Relaxed structures: Ta2RuPt

In Ta2RuPt, one Ru atom in 8 was replaced by Fe, Co or Mo. All runs used one cell of 32 atoms, in which the atoms and the lattice relaxed.

Ta2RuPt (I4/mmm), relaxed in r2SCAN+rVV10:
{"group": "I4/mmm", "cell": {"a": 4.056, "c": 7.676}, "sites": [["Pt", "2b", 0, 0, 0.5], ["Ru", "2a", 0, 0, 0], ["Ta", "4d", 0, 0.5, 0.25]]}

Ta2RuPt (I4/mmm), relaxed in HSE06:
{"group": "I4/mmm", "cell": {"a": 4.066, "c": 7.662}, "sites": [["Pt", "2b", 0, 0, 0.5], ["Ru", "2a", 0, 0, 0], ["Ta", "4d", 0, 0.5, 0.25]]}

Fe substituting for Ru in Ta2RuPt (I4/mmm), 1 in 8, relaxed in r2SCAN:
{"group": "I4/mmm", "cell": {"a": 8.123, "c": 15.362}, "sites": [["Fe", "2a", 0, 0, 0], ["Pt", "4d", 0, 0.5, 0.25], ["Pt", "4e", 0, 0, 0.252], ["Pt", "8h", 0.2489, 0.2489, 0], ["Ru", "2b", 0, 0, 0.5], ["Ru", "4c", 0, 0.5, 0], ["Ru", "8f", 0.25, 0.25, 0.25], ["Ta", "16n", 0, 0.2458, 0.1239], ["Ta", "16n", 0, 0.2529, 0.3749]]}

Fe substituting for Ru in Ta2RuPt (I4/mmm), 1 in 8, relaxed in PBEsol:
{"group": "I4/mmm", "cell": {"a": 8.068, "c": 15.329}, "sites": [["Fe", "2a", 0, 0, 0], ["Pt", "4d", 0, 0.5, 0.25], ["Pt", "4e", 0, 0, 0.2512], ["Pt", "8h", 0.249, 0.249, 0], ["Ru", "2b", 0, 0, 0.5], ["Ru", "4c", 0, 0.5, 0], ["Ru", "8f", 0.25, 0.25, 0.25], ["Ta", "16n", 0, 0.2466, 0.1238], ["Ta", "16n", 0, 0.2522, 0.3748]]}

Fe substituting for Ru in Ta2RuPt (I4/mmm), 1 in 8, relaxed in r2SCAN+rVV10:
{"group": "I4/mmm", "cell": {"a": 8.097, "c": 15.32}, "sites": [["Fe", "2a", 0, 0, 0], ["Pt", "4d", 0, 0.5, 0.25], ["Pt", "4e", 0, 0, 0.252], ["Pt", "8h", 0.249, 0.249, 0], ["Ru", "2b", 0, 0, 0.5], ["Ru", "4c", 0, 0.5, 0], ["Ru", "8f", 0.25, 0.25, 0.25], ["Ta", "16n", 0, 0.2458, 0.1239], ["Ta", "16n", 0, 0.2529, 0.3748]]}

Fe substituting for Ru in Ta2RuPt (I4/mmm), 1 in 8, relaxed in HSE06:
{"group": "I4/mmm", "cell": {"a": 8.124, "c": 15.272}, "sites": [["Fe", "2a", 0, 0, 0], ["Pt", "4d", 0, 0.5, 0.25], ["Pt", "4e", 0, 0, 0.2547], ["Pt", "8h", 0.2499, 0.2499, 0], ["Ru", "2b", 0, 0, 0.5], ["Ru", "4c", 0, 0.5, 0], ["Ru", "8f", 0.25, 0.25, 0.25], ["Ta", "16n", 0, 0.2434, 0.124], ["Ta", "16n", 0, 0.2556, 0.3749]]}

Co substituting for Ru in Ta2RuPt (I4/mmm), 1 in 8, relaxed in r2SCAN:
{"group": "I4/mmm", "cell": {"a": 8.104, "c": 15.421}, "sites": [["Co", "2a", 0, 0, 0], ["Pt", "4d", 0, 0.5, 0.25], ["Pt", "4e", 0, 0, 0.2512], ["Pt", "8h", 0.2471, 0.2471, 0], ["Ru", "2b", 0, 0, 0.5], ["Ru", "4c", 0, 0.5, 0], ["Ru", "8f", 0.25, 0.25, 0.25], ["Ta", "16n", 0, 0.2473, 0.1246], ["Ta", "16n", 0, 0.252, 0.3749]]}

Co substituting for Ru in Ta2RuPt (I4/mmm), 1 in 8, relaxed in PBEsol:
{"group": "I4/mmm", "cell": {"a": 8.053, "c": 15.377}, "sites": [["Co", "2a", 0, 0, 0], ["Pt", "4d", 0, 0.5, 0.25], ["Pt", "4e", 0, 0, 0.2508], ["Pt", "8h", 0.2473, 0.2473, 0], ["Ru", "2b", 0, 0, 0.5], ["Ru", "4c", 0, 0.5, 0], ["Ru", "8f", 0.25, 0.25, 0.25], ["Ta", "16n", 0, 0.2476, 0.1245], ["Ta", "16n", 0, 0.2516, 0.3749]]}

Co substituting for Ru in Ta2RuPt (I4/mmm), 1 in 8, relaxed in r2SCAN+rVV10:
{"group": "I4/mmm", "cell": {"a": 8.078, "c": 15.38}, "sites": [["Co", "2a", 0, 0, 0], ["Pt", "4d", 0, 0.5, 0.25], ["Pt", "4e", 0, 0, 0.2512], ["Pt", "8h", 0.247, 0.247, 0], ["Ru", "2b", 0, 0, 0.5], ["Ru", "4c", 0, 0.5, 0], ["Ru", "8f", 0.25, 0.25, 0.25], ["Ta", "16n", 0, 0.2472, 0.1246], ["Ta", "16n", 0, 0.252, 0.3749]]}

Co substituting for Ru in Ta2RuPt (I4/mmm), 1 in 8, relaxed in HSE06:
{"group": "I4/mmm", "cell": {"a": 8.094, "c": 15.373}, "sites": [["Co", "2a", 0, 0, 0], ["Pt", "4d", 0, 0.5, 0.25], ["Pt", "4e", 0, 0, 0.2517], ["Pt", "8h", 0.2466, 0.2466, 0], ["Ru", "2b", 0, 0, 0.5], ["Ru", "4c", 0, 0.5, 0], ["Ru", "8f", 0.25, 0.25, 0.25], ["Ta", "16n", 0, 0.2472, 0.1249], ["Ta", "16n", 0, 0.2524, 0.375]]}

Mo substituting for Ru in Ta2RuPt (I4/mmm), 1 in 8, relaxed in r2SCAN:
{"group": "I4/mmm", "cell": {"a": 8.173, "c": 15.355}, "sites": [["Mo", "2a", 0, 0, 0], ["Pt", "4d", 0, 0.5, 0.25], ["Pt", "4e", 0, 0, 0.2439], ["Pt", "8h", 0.2475, 0.2475, 0.5], ["Ru", "2b", 0, 0, 0.5], ["Ru", "4c", 0, 0.5, 0], ["Ru", "8f", 0.25, 0.25, 0.25], ["Ta", "16n", 0, 0.2446, 0.3745], ["Ta", "16n", 0, 0.2565, 0.1251]]}

Mo substituting for Ru in Ta2RuPt (I4/mmm), 1 in 8, relaxed in PBEsol:
{"group": "I4/mmm", "cell": {"a": 8.102, "c": 15.374}, "sites": [["Mo", "2a", 0, 0, 0], ["Pt", "4d", 0, 0.5, 0.25], ["Pt", "4e", 0, 0, 0.2465], ["Pt", "8h", 0.248, 0.248, 0.5], ["Ru", "2b", 0, 0, 0.5], ["Ru", "4c", 0, 0.5, 0], ["Ru", "8f", 0.25, 0.25, 0.25], ["Ta", "16n", 0, 0.2462, 0.375], ["Ta", "16n", 0, 0.2546, 0.1257]]}

Mo substituting for Ru in Ta2RuPt (I4/mmm), 1 in 8, relaxed in r2SCAN+rVV10:
{"group": "I4/mmm", "cell": {"a": 8.145, "c": 15.322}, "sites": [["Mo", "2a", 0, 0, 0], ["Pt", "4d", 0, 0.5, 0.25], ["Pt", "4e", 0, 0, 0.2442], ["Pt", "8h", 0.2475, 0.2475, 0.5], ["Ru", "2b", 0, 0, 0.5], ["Ru", "4c", 0, 0.5, 0], ["Ru", "8f", 0.25, 0.25, 0.25], ["Ta", "16n", 0, 0.2448, 0.3745], ["Ta", "16n", 0, 0.2562, 0.1251]]}

Mo substituting for Ru in Ta2RuPt (I4/mmm), 1 in 8, relaxed in HSE06:
{"group": "I4/mmm", "cell": {"a": 8.197, "c": 15.2}, "sites": [["Mo", "2a", 0, 0, 0], ["Pt", "4d", 0, 0.5, 0.25], ["Pt", "4e", 0, 0, 0.2369], ["Pt", "8h", 0.2477, 0.2477, 0.5], ["Ru", "2b", 0, 0, 0.5], ["Ru", "4c", 0, 0.5, 0], ["Ru", "8f", 0.25, 0.25, 0.25], ["Ta", "16n", 0, 0.2406, 0.3735], ["Ta", "16n", 0, 0.2617, 0.1244]]}
